Relaxed structures: VCoSi

Biaxial strain was applied to VCoSi in the (001) plane. Positive strain is tensile. Indices refer to the conventional cell of the ordered crystal (Amm2). The atoms and the rest of the lattice relaxed, so that the only stress is the imposed one.

VCoSi (Amm2), relaxed in PBEsol (VASP):
{"group": "Amm2", "cell": {"a": 7.264, "b": 4.709, "c": 8.014}, "sites": [["Co", "4c", 0.2573, 0, 0.9982], ["Co", "4d", 0, 0.2451, 0.5912], ["Si", "2a", 0, 0, 0.8338], ["Si", "2b", 0.5, 0, 0.1681], ["Si", "4e", 0.5, 0.2448, 0.4132], ["V", "4c", 0.1836, 0, 0.3335], ["V", "4c", 0.3182, 0, 0.6632]]}

VCoSi (Amm2), -1.5% biaxial strain in the (001) plane, relaxed in PBEsol (VASP):
{"group": "Amm2", "cell": {"a": 7.155, "b": 4.638, "c": 8.099}, "sites": [["Co", "4c", 0.2566, 0, 0.9981], ["Co", "4d", 0, 0.2442, 0.5928], ["Si", "2a", 0, 0, 0.8343], ["Si", "2b", 0.5, 0, 0.1679], ["Si", "4e", 0.5, 0.2447, 0.4123], ["V", "4c", 0.1837, 0, 0.3324], ["V", "4c", 0.3181, 0, 0.6635]]}

VCoSi (Amm2), +1.5% biaxial strain in the (001) plane, relaxed in PBEsol (VASP):
{"group": "Amm2", "cell": {"a": 7.372, "b": 4.779, "c": 7.936}, "sites": [["Co", "4c", 0.2579, 0, 0.9982], ["Co", "4d", 0, 0.2461, 0.5898], ["Si", "2a", 0, 0, 0.8332], ["Si", "2b", 0.5, 0, 0.1683], ["Si", "4e", 0.5, 0.2449, 0.414], ["V", "4c", 0.1834, 0, 0.3347], ["V", "4c", 0.3184, 0, 0.6629]]}

VCoSi (Amm2), +3% biaxial strain in the (001) plane, relaxed in PBEsol (VASP):
{"group": "Amm2", "cell": {"a": 7.481, "b": 4.85, "c": 7.861}, "sites": [["Co", "4c", 0.2586, 0, 0.9982], ["Co", "4d", 0, 0.2471, 0.5885], ["Si", "2a", 0, 0, 0.8325], ["Si", "2b", 0.5, 0, 0.1684], ["Si", "4e", 0.5, 0.245, 0.4146], ["V", "4c", 0.1832, 0, 0.336], ["V", "4c", 0.3187, 0, 0.6626]]}

VCoSi (Amm2), +3% biaxial strain in the (001) plane, other dimensions held, relaxed in PBEsol (VASP):
{"group": "Amm2", "cell": {"a": 7.481, "b": 4.85, "c": 8.014}, "sites": [["Co", "4c", 0.2589, 0, 0.9981], ["Co", "4d", 0, 0.2466, 0.59], ["Si", "2a", 0, 0, 0.8338], ["Si", "2b", 0.5, 0, 0.1682], ["Si", "4e", 0.5, 0.2451, 0.4141], ["V", "4c", 0.1825, 0, 0.3349], ["V", "4c", 0.318, 0, 0.6622]]}
